Relaxed structures: K3LiO2

Hydrostatic pressure was applied to K3LiO2. The atoms and the lattice relaxed at each pressure.

K3LiO2 (Pn-3m), at 4 GPa, relaxed in r2SCAN (VASP):
{"group": "Pn-3m", "origin": 2, "cell": {"a": 5.953}, "sites": [["K", "6d", 0.25, 0.25, 0.75], ["Li", "2a", 0.25, 0.25, 0.25], ["O", "4b", 0, 0, 0]]}

K3LiO2 (Pn-3m), at 4 GPa, relaxed in PBEsol (Quantum ESPRESSO):
{"group": "Pn-3m", "origin": 2, "cell": {"a": 5.904}, "sites": [["K", "6d", 0.25, 0.25, 0.75], ["Li", "2a", 0.25, 0.25, 0.25], ["O", "4b", 0, 0, 0]]}

K3LiO2 (Pn-3m), at 8 GPa, relaxed in r2SCAN (VASP):
{"group": "Pn-3m", "origin": 2, "cell": {"a": 5.829}, "sites": [["K", "6d", 0.25, 0.25, 0.75], ["Li", "2a", 0.25, 0.25, 0.25], ["O", "4b", 0, 0, 0]]}

K3LiO2 (Pn-3m), at 8 GPa, relaxed in PBEsol (Quantum ESPRESSO):
{"group": "Pn-3m", "origin": 2, "cell": {"a": 5.776}, "sites": [["K", "6d", 0.25, 0.25, 0.75], ["Li", "2a", 0.25, 0.25, 0.25], ["O", "4b", 0, 0, 0]]}

K3LiO2 (Pn-3m), at 12 GPa, relaxed in r2SCAN (VASP):
{"group": "Pn-3m", "origin": 2, "cell": {"a": 5.73}, "sites": [["K", "6d", 0.25, 0.25, 0.75], ["Li", "2a", 0.25, 0.25, 0.25], ["O", "4b", 0, 0, 0]]}

K3LiO2 (Pn-3m), at 12 GPa, relaxed in PBEsol (Quantum ESPRESSO):
{"group": "Pn-3m", "origin": 2, "cell": {"a": 5.675}, "sites": [["K", "6d", 0.25, 0.25, 0.75], ["Li", "2a", 0.25, 0.25, 0.25], ["O", "4b", 0, 0, 0]]}

K3LiO2 (Pn-3m), at 16 GPa, relaxed in r2SCAN (VASP):
{"group": "Pn-3m", "origin": 2, "cell": {"a": 5.647}, "sites": [["K", "6d", 0.25, 0.25, 0.75], ["Li", "2a", 0.25, 0.25, 0.25], ["O", "4b", 0, 0, 0]]}

K3LiO2 (Pn-3m), at 16 GPa, relaxed in PBEsol (Quantum ESPRESSO):
{"group": "Pn-3m", "origin": 2, "cell": {"a": 5.592}, "sites": [["K", "6d", 0.25, 0.25, 0.75], ["Li", "2a", 0.25, 0.25, 0.25], ["O", "4b", 0, 0, 0]]}
